Crystal record: Na2CoSnO4 (P2/m)

The starting structure is a calculated one from the Alexandria database (agm004763704).

The geometry is from HSE06 (our DFT code, 420 eV cutoff) under symmetry constraints. Values from r2SCAN (our DFT code) and the machine-learned potential MACE-MPA-0 follow a separate relaxation.

Computing times, on virtual CPUs of a shared Intel Xeon server
Method | k-points | One run
HSE06 (our DFT code) | 3×5×3 | 98 s on 1 CPU
r2SCAN (our DFT code) | 8×13×8 | 3.5 min on 2 CPUs
r2SCAN (our DFT code, second run) | 8×13×8 | 1.7 min on 2 CPUs
HISS (our DFT code) | 3×5×3 | 2 min on 1 CPU
MACE-MPA-0 | n/a | under 1 s on 1 CPU
PBEsol+DMFT (w2dynamics) | 12×6×6 | not given
One run is the wall time to compute the 8-atom cell from scratch, at fixed geometry with those k-points, plus any analysis of its bands, orbitals and charges, which differs between methods. Semilocal runs correct the energies, forces and stresses of HSE06 (our DFT code) and HISS (our DFT code) for a coarse k-mesh, and a single run's time leaves them out. DMFT's k-points and times are for primitive cells, which can have fewer atoms, and one run covers its bands and all the iterations of its loop.

The HSE06 k-mesh is coarse, which can put its gap about 0.05 eV off. Bulk Na2CoSnO4 was computed with parallel spins. At its relaxed geometry under PBEsol, the lower of two antiparallel starts ends within 15 meV per magnetic atom, so the true order is left open.

The crystal is monoclinic (P2/m). Its primitive cell in POSCAR format:
Na2CoSnO4
1.0
5.4408 0 0.0028
0 3.1233 0
-1.8395 0 5.3799
O Na Co Sn
4 2 1 1
Direct
0.2458 0 0.6973
0.7542 0 0.3027
0.2751 0.5 0.2875
0.7249 0.5 0.7125
0 0 0
0.5 0.5 0
0 0.5 0.5
0.5 0 0.5

Na has 6 O at 2.34 to 2.50 Å; Co has 6 O at 2.13 to 2.21 Å; Sn has 6 O at 2.04 to 2.11 Å.

Property | HSE06 | r2SCAN | MACE-MPA-0
Band gap (eV) | 2.93 | 1.18 | n/a
Formation energy (eV/atom) | −1.692 | −1.711 | n/a
Spin moment per atom (μB) | 0.38 | 0.38 | n/a
Volume per atom (Å³) | 11.43 | 11.37 | 11.99
Bulk modulus (GPa) | n/a | n/a | 93
Harmonic-mean electron mass (m_e) | n/a | 0.493 | n/a

SOGGA typically makes a semiconductor's gap 1.2 eV too narrow. SOGGA in the program VASP disagrees on the band gap, giving 0.00 eV. PBEsol in our DFT code disagrees on the band gap, giving 0.00 eV. Dynamical mean-field theory (PBEsol+DMFT in w2dynamics; U = 8.1 eV and J = 0.88 eV on Co d; a static U of 8 eV on O p) describes the paramagnet at 600 K. Such results depend on U and J, and a gap is typically 0.6 eV off. The paramagnet is an insulator, whose gap is set by a wide band with few states. It has a gap of about 2.4 eV and unscreened d moments of up to 2.9 μB.

At 0 K, HSE06 finds no imaginary vibration at the zone centre.